Relaxed structures: BeZn3SeTe3

Films of BeZn3SeTe3 with (010) faces were cut to different thicknesses. Each has the bulk's composition, and bare surfaces. Indices refer to the conventional cell of the ordered crystal (Cm). The in-plane lattice was held at the bulk's, and all atoms relaxed.

The (010) surface of BeZn3SeTe3 (Cm), 4.1 Å film, relaxed in HSE06:
16
Lattice="13.6861 -0.0046 0 -0.05 7.2288 0 0 0 15.0638" pbc="T T F"
Te 4.37 6.051 5.767
Te 7.918 1.273 6.347
Te 0.766 1.038 6.378
Zn 3.319 0.89 6.857
Se 11.34 6.11 6.904
Zn 6.65 6.312 6.958
Be 13.424 6.343 7.388
Zn 10.18 0.877 7.548
Zn 3.312 4.493 7.516
Be 6.606 2.731 7.676
Zn 13.518 2.695 8.105
Se 4.522 2.498 8.16
Zn 10.137 4.503 8.207
Te 7.584 4.651 8.685
Te 1.05 4.89 8.717
Te 11.238 2.435 9.297

The (010) surface of BeZn3SeTe3 (Cm), 4.1 Å film, relaxed in PBEsol:
16
Lattice="13.5494 -0.0003 0 -0.0472 7.142 0 0 0 15.0638" pbc="T T F"
Te 4.328 5.984 5.794
Te 7.839 1.245 6.331
Te 0.771 1.03 6.362
Zn 3.288 0.891 6.89
Se 11.223 6.045 6.865
Zn 6.581 6.23 6.987
Be 13.295 6.268 7.39
Zn 10.072 0.873 7.537
Zn 3.274 4.444 7.527
Be 6.544 2.697 7.674
Zn 13.379 2.659 8.077
Se 4.472 2.474 8.198
Zn 10.039 4.461 8.174
Te 7.522 4.601 8.702
Te 1.04 4.817 8.733
Te 11.126 2.413 9.27

The (010) surface of BeZn3SeTe3 (Cm), 4.1 Å film, relaxed in r2SCAN:
16
Lattice="13.6602 0.0011 0 -0.0469 7.1999 0 0 0 15.0638" pbc="T T F"
Te 4.366 6.029 5.796
Te 7.905 1.262 6.341
Te 0.777 1.046 6.371
Zn 3.311 0.891 6.873
Se 11.314 6.089 6.895
Zn 6.638 6.29 6.975
Be 13.4 6.323 7.382
Zn 10.157 0.875 7.535
Zn 3.303 4.474 7.529
Be 6.594 2.722 7.682
Zn 13.492 2.691 8.089
Se 4.507 2.489 8.169
Zn 10.118 4.492 8.19
Te 7.583 4.646 8.693
Te 1.052 4.861 8.723
Te 11.22 2.429 9.268

The (010) surface of BeZn3SeTe3 (Cm), 6.2 Å film, relaxed in HSE06:
24
Lattice="13.6861 -0.0046 0 -0.05 7.2288 0 0 0 17.1276" pbc="T T F"
Te 4.221 5.712 6.201
Te 0.867 1.255 6.285
Te 7.624 1.366 6.401
Se 11.321 6.119 6.481
Zn 3.322 0.775 6.936
Zn 10.104 0.882 6.886
Zn 6.625 6.26 6.876
Be 13.374 6.511 6.994
Se 4.467 2.276 8.564
Be 6.828 2.265 8.564
Zn 0.155 2.385 8.564
Te 11.216 2.536 8.564
Te 7.783 4.642 8.564
Zn 3.561 4.737 8.564
Te 0.791 5.016 8.564
Zn 10.492 5.077 8.564
Be 13.374 6.511 10.133
Zn 3.322 0.775 10.192
Zn 10.104 0.882 10.242
Zn 6.625 6.26 10.252
Se 11.321 6.119 10.647
Te 7.624 1.366 10.726
Te 0.867 1.255 10.843
Te 4.221 5.712 10.926

The (010) surface of BeZn3SeTe3 (Cm), 6.2 Å film, relaxed in PBEsol:
24
Lattice="13.5494 -0.0003 0 -0.0472 7.142 0 0 0 17.1276" pbc="T T F"
Te 4.183 5.637 6.222
Te 0.874 1.249 6.296
Te 7.545 1.357 6.405
Se 11.199 6.047 6.488
Zn 9.988 0.867 6.945
Zn 6.555 6.198 6.926
Zn 3.292 0.754 6.988
Be 13.245 6.438 7.026
Be 6.758 2.234 8.564
Zn 0.159 2.322 8.564
Se 4.42 2.273 8.564
Te 11.116 2.531 8.564
Te 7.726 4.583 8.564
Zn 3.517 4.695 8.564
Te 0.797 4.921 8.564
Zn 10.384 5.048 8.564
Zn 3.292 0.754 10.14
Be 13.245 6.438 10.102
Zn 9.988 0.867 10.183
Zn 6.555 6.198 10.202
Se 11.199 6.047 10.64
Te 7.545 1.357 10.723
Te 0.874 1.249 10.831
Te 4.183 5.637 10.905

The (010) surface of BeZn3SeTe3 (Cm), 6.2 Å film, relaxed in r2SCAN:
24
Lattice="13.6602 0.0011 0 -0.0469 7.1999 0 0 0 17.1276" pbc="T T F"
Te 4.223 5.695 6.216
Te 0.878 1.256 6.289
Te 7.618 1.358 6.393
Se 11.292 6.1 6.488
Zn 10.078 0.875 6.919
Zn 6.612 6.249 6.899
Zn 3.314 0.768 6.963
Be 13.352 6.483 6.992
Se 4.448 2.277 8.564
Be 6.814 2.258 8.564
Zn 0.156 2.362 8.564
Te 11.202 2.537 8.564
Te 7.781 4.64 8.564
Zn 3.545 4.725 8.564
Te 0.799 4.974 8.564
Zn 10.467 5.069 8.564
Be 13.352 6.483 10.136
Zn 3.314 0.768 10.164
Zn 10.078 0.875 10.209
Zn 6.612 6.249 10.228
Se 11.292 6.1 10.64
Te 7.618 1.358 10.734
Te 0.878 1.256 10.838
Te 4.223 5.695 10.912

The (010) surface of BeZn3SeTe3 (Cm), 8.3 Å film, relaxed in HSE06:
32
Lattice="13.6861 -0.0046 0 -0.05 7.2288 0 0 0 19.1914" pbc="T T F"
Te 4.211 5.843 6.013
Te 0.818 1.164 6.286
Te 7.65 1.393 6.367
Se 11.302 6.066 6.597
Zn 6.577 6.321 6.868
Zn 3.298 0.821 6.961
Zn 10.061 0.813 7.031
Be 13.348 6.456 7.115
Zn 3.478 4.754 8.278
Be 6.803 2.376 8.446
Zn 0.092 2.366 8.486
Se 4.463 2.404 8.456
Te 7.752 4.701 8.518
Te 0.778 4.941 8.624
Zn 10.442 4.956 8.593
Te 11.173 2.42 8.729
Te 4.305 6.036 10.462
Zn 3.624 1.343 10.598
Te 7.646 1.324 10.568
Te 0.934 1.089 10.674
Zn 6.91 5.978 10.706
Se 11.281 6.016 10.736
Be 13.621 5.988 10.745
Zn 10.346 1.137 10.914
Be 6.53 2.844 12.077
Zn 3.193 4.43 12.161
Zn 10.116 4.433 12.231
Zn 13.445 2.705 12.324
Se 4.484 2.454 12.594
Te 0.782 5.009 12.825
Te 7.636 4.776 12.906
Te 11.08 2.226 13.179

The (010) surface of BeZn3SeTe3 (Cm), 8.3 Å film, relaxed in PBEsol:
32
Lattice="13.5494 -0.0003 0 -0.0472 7.142 0 0 0 19.1914" pbc="T T F"
Te 4.17 5.767 6.05
Te 0.825 1.167 6.304
Te 7.569 1.378 6.382
Se 11.18 5.991 6.615
Zn 6.505 6.252 6.922
Zn 3.267 0.802 7.017
Zn 9.944 0.795 7.084
Be 13.219 6.394 7.149
Zn 3.441 4.71 8.303
Zn 0.097 2.322 8.498
Be 6.735 2.34 8.464
Se 4.414 2.39 8.474
Te 7.687 4.644 8.534
Te 0.782 4.863 8.632
Zn 10.337 4.914 8.61
Te 11.069 2.403 8.736
Te 4.271 5.975 10.456
Zn 3.586 1.343 10.582
Te 7.58 1.292 10.56
Te 0.936 1.073 10.657
Zn 6.848 5.893 10.693
Be 13.486 5.911 10.728
Se 11.165 5.961 10.718
Zn 10.239 1.139 10.888
Be 6.468 2.823 12.043
Zn 3.146 4.367 12.107
Zn 10.018 4.373 12.174
Zn 13.303 2.681 12.27
Se 4.429 2.42 12.577
Te 0.771 4.95 12.81
Te 7.576 4.738 12.888
Te 10.968 2.196 13.141

The (010) surface of BeZn3SeTe3 (Cm), 8.3 Å film, relaxed in r2SCAN:
32
Lattice="13.6602 0.0011 0 -0.0469 7.1999 0 0 0 19.1914" pbc="T T F"
Te 4.211 5.823 6.04
Te 0.827 1.173 6.292
Te 7.643 1.382 6.358
Se 11.273 6.044 6.61
Zn 6.566 6.306 6.888
Zn 3.288 0.817 6.985
Zn 10.034 0.806 7.054
Be 13.325 6.435 7.113
Zn 3.471 4.743 8.297
Be 6.789 2.365 8.445
Zn 0.093 2.351 8.49
Se 4.444 2.401 8.461
Te 7.747 4.696 8.521
Te 0.788 4.906 8.619
Zn 10.419 4.944 8.603
Te 11.158 2.418 8.721
Te 4.304 6.018 10.47
Zn 3.612 1.344 10.588
Te 7.642 1.307 10.572
Te 0.94 1.095 10.671
Zn 6.9 5.951 10.701
Se 11.251 6.001 10.731
Be 13.596 5.965 10.746
Zn 10.325 1.144 10.894
Be 6.519 2.834 12.079
Zn 3.181 4.405 12.137
Zn 10.095 4.417 12.206
Zn 13.419 2.707 12.303
Se 4.466 2.443 12.581
Te 0.79 4.981 12.834
Te 7.634 4.773 12.899
Te 11.064 2.224 13.151

The (010) surface of BeZn3SeTe3 (Cm), 10.3 Å film, relaxed in HSE06:
40
Lattice="13.6861 -0.0046 0 -0.05 7.2288 0 0 0 21.2553" pbc="T T F"
Te 4.165 5.781 6.115
Te 0.845 1.204 6.251
Te 7.576 1.359 6.408
Se 11.3 6.092 6.525
Zn 10.032 0.821 6.912
Zn 6.543 6.275 6.891
Zn 3.285 0.795 7.012
Be 13.343 6.503 7.055
Zn 0.094 2.409 8.448
Zn 3.458 4.718 8.403
Be 6.775 2.336 8.52
Se 4.448 2.356 8.545
Te 11.172 2.482 8.523
Te 7.749 4.653 8.502
Zn 10.431 5.002 8.543
Te 0.756 4.985 8.584
Te 0.935 1.156 10.628
Zn 3.61 1.24 10.628
Zn 10.306 1.183 10.628
Te 7.622 1.292 10.628
Te 4.284 5.912 10.628
Zn 6.901 5.961 10.628
Se 11.277 6.115 10.628
Be 13.582 6.09 10.628
Be 6.775 2.336 12.735
Se 4.448 2.356 12.71
Te 11.172 2.482 12.732
Te 0.756 4.985 12.671
Zn 10.431 5.002 12.712
Zn 0.094 2.409 12.807
Te 7.749 4.653 12.753
Zn 3.458 4.718 12.852
Zn 3.285 0.795 14.244
Be 13.343 6.503 14.201
Zn 10.032 0.821 14.343
Zn 6.543 6.275 14.364
Se 11.3 6.092 14.73
Te 7.576 1.359 14.847
Te 0.845 1.204 15.004
Te 4.165 5.781 15.141

The (010) surface of BeZn3SeTe3 (Cm), 10.3 Å film, relaxed in PBEsol:
40
Lattice="13.5494 -0.0003 0 -0.0472 7.142 0 0 0 21.2553" pbc="T T F"
Te 4.122 5.704 6.162
Te 0.852 1.208 6.283
Te 7.494 1.35 6.432
Se 11.178 6.019 6.557
Zn 9.914 0.805 6.985
Zn 6.469 6.21 6.956
Zn 3.253 0.775 7.081
Be 13.213 6.442 7.103
Zn 3.42 4.668 8.435
Be 6.708 2.306 8.543
Zn 0.097 2.362 8.473
Te 11.066 2.466 8.548
Te 7.686 4.6 8.526
Se 4.398 2.339 8.576
Te 0.759 4.905 8.603
Zn 10.324 4.96 8.569
Te 0.935 1.14 10.628
Zn 3.575 1.221 10.628
Zn 10.201 1.177 10.628
Te 7.556 1.271 10.628
Te 4.254 5.84 10.628
Zn 6.844 5.889 10.628
Be 13.449 6.012 10.628
Se 11.159 6.051 10.628
Se 4.398 2.339 12.679
Be 6.708 2.306 12.712
Te 11.066 2.466 12.707
Te 7.686 4.6 12.729
Te 0.759 4.905 12.652
Zn 10.324 4.96 12.686
Zn 0.097 2.362 12.782
Zn 3.42 4.668 12.821
Zn 3.253 0.775 14.175
Be 13.213 6.442 14.153
Zn 9.914 0.805 14.271
Zn 6.469 6.21 14.299
Se 11.178 6.019 14.698
Te 7.494 1.35 14.823
Te 0.852 1.208 14.972
Te 4.122 5.704 15.093

The (010) surface of BeZn3SeTe3 (Cm), 10.3 Å film, relaxed in r2SCAN:
40
Lattice="13.6602 0.0011 0 -0.0469 7.1999 0 0 0 21.2553" pbc="T T F"
Te 4.167 5.761 6.141
Te 0.855 1.211 6.261
Te 7.57 1.352 6.398
Se 11.268 6.073 6.543
Zn 10.005 0.817 6.948
Zn 6.533 6.264 6.915
Zn 3.276 0.788 7.04
Be 13.32 6.481 7.056
Zn 3.451 4.702 8.416
Be 6.761 2.328 8.518
Zn 0.093 2.39 8.455
Te 11.155 2.481 8.532
Te 7.743 4.652 8.509
Se 4.429 2.349 8.557
Te 0.766 4.947 8.58
Zn 10.406 4.991 8.555
Te 0.938 1.159 10.628
Zn 3.598 1.232 10.628
Zn 10.287 1.186 10.628
Te 7.62 1.28 10.628
Te 4.284 5.889 10.628
Zn 6.89 5.941 10.628
Se 11.248 6.096 10.628
Be 13.558 6.063 10.628
Se 4.429 2.349 12.698
Be 6.761 2.328 12.737
Te 11.155 2.481 12.724
Te 7.743 4.652 12.746
Te 0.766 4.947 12.675
Zn 10.406 4.991 12.7
Zn 0.093 2.39 12.801
Zn 3.451 4.702 12.839
Zn 3.276 0.788 14.215
Be 13.32 6.481 14.2
Zn 10.005 0.817 14.307
Zn 6.533 6.264 14.34
Se 11.268 6.073 14.712
Te 7.57 1.352 14.857
Te 0.855 1.211 14.994
Te 4.167 5.761 15.115
